Y2Ag2Se3S (Cm)

Y2Ag2Se3S was derived from YAgS2 (C2/m) by replacing 75% of the S by Se in an ordered pattern.

Structure relaxed by HSE06 in our DFT code. Also run on that structure: revTPSS (VASP). Relaxed separately: r2SCAN (our DFT code) and the machine-learned potential PET-OMAD-S.

Computing times, on virtual CPUs of a shared AMD EPYC server
Method | k-points | One run
HSE06 (our DFT code) | 5×3×5 | 1.9 min on 2 CPUs
r2SCAN (our DFT code) | 6×4×6 | 94 s on 1 CPU
revTPSS (VASP) | 6×4×6 | not given
MVS (VASP) | 6×4×6 | not given
r2SCAN0 (VASP) | 4×2×4 | not given
PET-OMAD-S | n/a | under 1 s on 1 CPU
One run is the wall time to compute the 8-atom cell from scratch, at fixed geometry with those k-points, plus any analysis of its bands, orbitals and charges, which differs between methods. Semilocal runs correct the energies, forces and stresses of HSE06 (our DFT code) for a coarse k-mesh, and a single run's time leaves them out.

The formation energy's elemental references include the S8 molecule.

Property | Method and value
Band gap (eV) | HSE06 gives 2.71, r2SCAN gives 2.16, revTPSS gives 1.86
Formation energy (eV/atom) | HSE06 gives −1.464, r2SCAN gives −1.465, PET-OMAD-S gives −1.248
Volume per atom (Å³) | HSE06 gives 25.56, r2SCAN gives 25.41, PET-OMAD-S gives 24.18
Bulk modulus (GPa) | PET-OMAD-S gives 47
Harmonic-mean electron mass (m_e) | r2SCAN gives 0.810
Harmonic-mean hole mass (m_e) | r2SCAN gives 0.69
Shear modulus (GPa) | PET-OMAD-S gives 19

In HSE06 the gap is nearly direct. Local-orbital LDA in the program CP2K disagrees on the harmonic-mean hole mass, giving 0.36 m_e. PBEsol in our DFT code disagrees on the harmonic-mean hole mass, giving 0.39 m_e.

At 0 K, HSE06 finds no imaginary vibration at the zone centre. Its HSE06 energy of mixing from YAgS2 and YAgSe2 in the C2/m structure is +4 meV/atom.

The crystal is monoclinic (Cm). Its primitive cell in extended XYZ format, in Å:
8
Lattice="0 4.1671 0 -3.1735 0 6.3959 7.6374 -2.0835 0.0695" pbc="T T T"
Se -0.956 0 6.275
Se 3.981 0 3.365
Se 0.593 2.084 3.086
S 5.393 2.084 0.126
Y 1.525 0 4.854
Y 3.055 2.084 1.618
Ag -0.196 0 1.553
Ag 4.46 2.084 4.984